Relaxed structures: NaGaSi

Films of NaGaSi with (11-20) faces were cut to different thicknesses. Each has the bulk's composition, and bare surfaces. Indices refer to the conventional cell of the ordered crystal (P63/mmc). The in-plane lattice was held at the bulk's, and all atoms relaxed.

NaGaSi (P63/mmc), relaxed in r2SCAN:
{"group": "P6_3/mmc", "cell": {"a": 4.097, "c": 9.327}, "sites": [["Ga", "2c", "1/3", "2/3", 0.25], ["Na", "2a", 0, 0, 0], ["Si", "2d", "1/3", "2/3", 0.75]]}

NaGaSi (P63/mmc), relaxed in r2SCAN+D3(BJ):
{"group": "P6_3/mmc", "cell": {"a": 4.081, "c": 9.129}, "sites": [["Ga", "2c", "1/3", "2/3", 0.25], ["Na", "2a", 0, 0, 0], ["Si", "2d", "1/3", "2/3", 0.75]]}

The (11-20) surface of NaGaSi (P63/mmc), 4.1 Å film, relaxed in r2SCAN:
12
Lattice="9.3274 0 0 0 7.0957 0 0 0 15.0483" pbc="T T F"
Na 0 3.548 5.601
Na 4.664 3.548 5.601
Si 2.332 1.905 6.075
Si 6.996 5.19 6.075
Ga 6.996 0.05 7.317
Ga 2.332 7.046 7.317
Ga 2.332 3.498 7.732
Ga 6.996 3.597 7.732
Si 6.996 1.642 8.973
Si 2.332 5.453 8.973
Na 0 0 9.447
Na 4.664 0 9.447

The (11-20) surface of NaGaSi (P63/mmc), 4.1 Å film, relaxed in PBEsol:
12
Lattice="9.219 0 0 0 7.0955 0 0 0 15.0483" pbc="T T F"
Na 0 3.548 5.637
Na 4.61 3.548 5.637
Si 2.305 1.867 6.065
Si 6.914 5.229 6.065
Ga 6.914 0.109 7.294
Ga 2.305 6.986 7.294
Ga 2.305 3.438 7.754
Ga 6.914 3.657 7.754
Si 6.914 1.681 8.983
Si 2.305 5.414 8.983
Na 0 0 9.411
Na 4.61 0 9.411

The (11-20) surface of NaGaSi (P63/mmc), 4.1 Å film, relaxed in r2SCAN+D3(BJ):
12
Lattice="9.1294 0 0 0 7.0687 0 0 0 15.0483" pbc="T T F"
Na 0 3.534 5.622
Na 4.565 3.534 5.622
Si 2.282 1.79 6.075
Si 6.847 5.278 6.075
Ga 6.847 0.184 7.286
Ga 2.282 6.884 7.286
Ga 2.282 3.35 7.762
Ga 6.847 3.719 7.762
Si 6.847 1.744 8.973
Si 2.282 5.325 8.973
Na 0 0 9.426
Na 4.565 0 9.426

The (11-20) surface of NaGaSi (P63/mmc), 6.1 Å film, relaxed in r2SCAN:
18
Lattice="9.3274 0 0 0 7.0957 0 0 0 17.0966" pbc="T T F"
Si 2.332 1.571 6.2
Si 6.996 5.525 6.2
Na 0 3.548 6.564
Na 4.664 3.548 6.564
Ga 6.996 0.614 6.899
Ga 2.332 6.482 6.899
Na 0 0 8.548
Na 4.664 0 8.548
Ga 2.332 2.133 8.548
Si 6.996 2.378 8.548
Si 2.332 4.717 8.548
Ga 6.996 4.962 8.548
Ga 6.996 0.614 10.197
Ga 2.332 6.482 10.197
Na 0 3.548 10.533
Na 4.664 3.548 10.533
Si 2.332 1.571 10.897
Si 6.996 5.525 10.897

The (11-20) surface of NaGaSi (P63/mmc), 6.1 Å film, relaxed in PBEsol:
18
Lattice="9.219 0 0 0 7.0955 0 0 0 17.0966" pbc="T T F"
Si 2.305 1.513 6.199
Si 6.914 5.583 6.199
Na 0 3.548 6.586
Na 4.61 3.548 6.586
Ga 6.914 0.698 6.906
Ga 2.305 6.397 6.906
Na 0 0 8.548
Na 4.61 0 8.548
Ga 2.305 2.065 8.548
Si 6.914 2.458 8.548
Si 2.305 4.637 8.548
Ga 6.914 5.031 8.548
Ga 6.914 0.698 10.19
Ga 2.305 6.397 10.19
Na 0 3.548 10.511
Na 4.61 3.548 10.511
Si 2.305 1.513 10.897
Si 6.914 5.583 10.897

The (11-20) surface of NaGaSi (P63/mmc), 6.1 Å film, relaxed in r2SCAN+D3(BJ):
18
Lattice="9.1294 0 0 0 7.0687 0 0 0 17.0966" pbc="T T F"
Si 2.282 1.531 6.2
Si 6.847 5.537 6.2
Na 0 3.534 6.558
Na 4.565 3.534 6.558
Ga 6.847 0.657 6.884
Ga 2.282 6.412 6.884
Na 0 0 8.548
Na 4.565 0 8.548
Ga 2.282 2.1 8.548
Si 6.847 2.403 8.548
Si 2.282 4.666 8.548
Ga 6.847 4.968 8.548
Ga 6.847 0.657 10.212
Ga 2.282 6.412 10.212
Na 0 3.534 10.538
Na 4.565 3.534 10.538
Si 2.282 1.531 10.897
Si 6.847 5.537 10.897

The (11-20) surface of NaGaSi (P63/mmc), 8.2 Å film, relaxed in r2SCAN:
24
Lattice="9.3274 0 0 0 7.0957 0 0 0 19.1449" pbc="T T F"
Si 2.332 1.53 6.176
Si 6.996 5.565 6.176
Na 0 3.548 6.521
Na 4.664 3.548 6.521
Ga 6.996 0.592 6.985
Ga 2.332 6.504 6.985
Ga 2.332 2.297 8.436
Ga 6.996 4.799 8.436
Si 6.996 2.345 8.544
Si 2.332 4.751 8.544
Na 0 0 8.827
Na 4.664 0 8.827
Na 0 3.548 10.318
Na 4.664 3.548 10.318
Si 2.332 1.203 10.601
Si 6.996 5.892 10.601
Ga 6.996 1.251 10.709
Ga 2.332 5.845 10.709
Ga 2.332 2.956 12.16
Ga 6.996 4.14 12.16
Na 0 0 12.624
Na 4.664 0 12.624
Si 6.996 2.017 12.969
Si 2.332 5.078 12.969

The (11-20) surface of NaGaSi (P63/mmc), 8.2 Å film, relaxed in PBEsol:
24
Lattice="9.219 0 0 0 7.0955 0 0 0 19.1449" pbc="T T F"
Si 2.305 1.538 6.167
Si 6.914 5.557 6.167
Na 0 3.548 6.539
Na 4.61 3.548 6.539
Ga 6.914 0.593 6.982
Ga 2.305 6.502 6.982
Ga 2.305 2.281 8.44
Ga 6.914 4.814 8.44
Si 6.914 2.357 8.538
Si 2.305 4.738 8.538
Na 0 0 8.842
Na 4.61 0 8.842
Na 0 3.548 10.303
Na 4.61 3.548 10.303
Si 2.305 1.191 10.607
Si 6.914 5.905 10.607
Ga 6.914 1.266 10.705
Ga 2.305 5.829 10.705
Ga 2.305 2.955 12.163
Ga 6.914 4.141 12.163
Na 0 0 12.606
Na 4.61 0 12.606
Si 6.914 2.009 12.978
Si 2.305 5.086 12.978

The (11-20) surface of NaGaSi (P63/mmc), 8.2 Å film, relaxed in r2SCAN+D3(BJ):
24
Lattice="9.1294 0 0 0 7.0687 0 0 0 19.1449" pbc="T T F"
Si 2.282 1.473 6.166
Si 6.847 5.596 6.166
Na 0 3.534 6.535
Na 4.565 3.534 6.535
Ga 6.847 0.642 6.98
Ga 2.282 6.426 6.98
Ga 2.282 2.245 8.427
Ga 6.847 4.823 8.427
Si 6.847 2.376 8.55
Si 2.282 4.693 8.55
Na 0 0 8.839
Na 4.565 0 8.839
Na 0 3.534 10.306
Na 4.565 3.534 10.306
Si 2.282 1.158 10.595
Si 6.847 5.91 10.595
Ga 6.847 1.289 10.718
Ga 2.282 5.78 10.718
Ga 2.282 2.892 12.165
Ga 6.847 4.177 12.165
Na 0 0 12.61
Na 4.565 0 12.61
Si 6.847 2.061 12.979
Si 2.282 5.007 12.979
